Monoclinic In2Ga3AlSb4As2 from first principles

In2Ga3AlSb4As2 was modelled from In2Ga3AlAs6 (Cm; itself made from InAs by substitution) by replacing 66.7% of the As by Sb in an ordered pattern.

Structure relaxed by PBEsol in a DFT program. Relaxed separately: the machine-learned potential PET-OMat-S.

Computing times, on virtual CPUs of a shared Intel Xeon (Granite Rapids) server
Method | k-points | One run
PBEsol | 6×6×3 | 4.2 min on 2 CPUs
r2SCAN+D4 | 6×6×3 | 4.9 min on 2 CPUs
HSE06 | 4×4×2 | 36 min on 2 CPUs
PET-OMat-S | n/a | under 1 s on 1 CPU
One run is the wall time to compute the 12-atom cell from scratch, at fixed geometry with those k-points, plus any analysis of its bands, orbitals and charges, which differs between methods.

Property | PBEsol | PET-OMat-S
Formation energy (eV/atom) | −0.113 | −0.148
Volume per atom (Å³) | 28.45 | 29.96
Bulk modulus (GPa) | n/a | 44

It has no band gap in PBEsol.

At 0 K, PET-OMat-S finds no imaginary vibration in a supercell of 24 atoms. Its PBEsol energy of mixing from In2Ga3AlAs6 and In2Ga3AlSb6 in the Cm structure is +28 meV/atom.

Monoclinic, Cm (No. 8), with a = 16.097 Å, b = 4.301 Å, c = 10.261 Å, β = 106.0°
Al 2a (0.7242, 0, 0.9458)
Ga 2a (0.3976, 0, 0.2780), 2a (0.0439, 0, 0.6085), 2a (0.4465, 0, 0.8740)
Sb 2a (0.2713, 0, 0.3963), 2a (0.6431, 0, 0.6801), 2a (0.5947, 0, 0.0600), 2a (0.3261, 0, 0.0091)
As 2a (0.9797, 0, 0.3572), 2a (0.9361, 0, 0.7423)
In 2a (0.1024, 0, 0.2324), 2a (0.7833, 0, 0.5673)

Al has 4 Sb at 2.66 to 2.68 Å; In has 1 As at 2.61 to 2.63 and 3 Sb at 2.75 to 2.81 Å; Ga has 2 As at 2.49 to 2.54 and 2 Sb at 2.61 to 2.68 Å.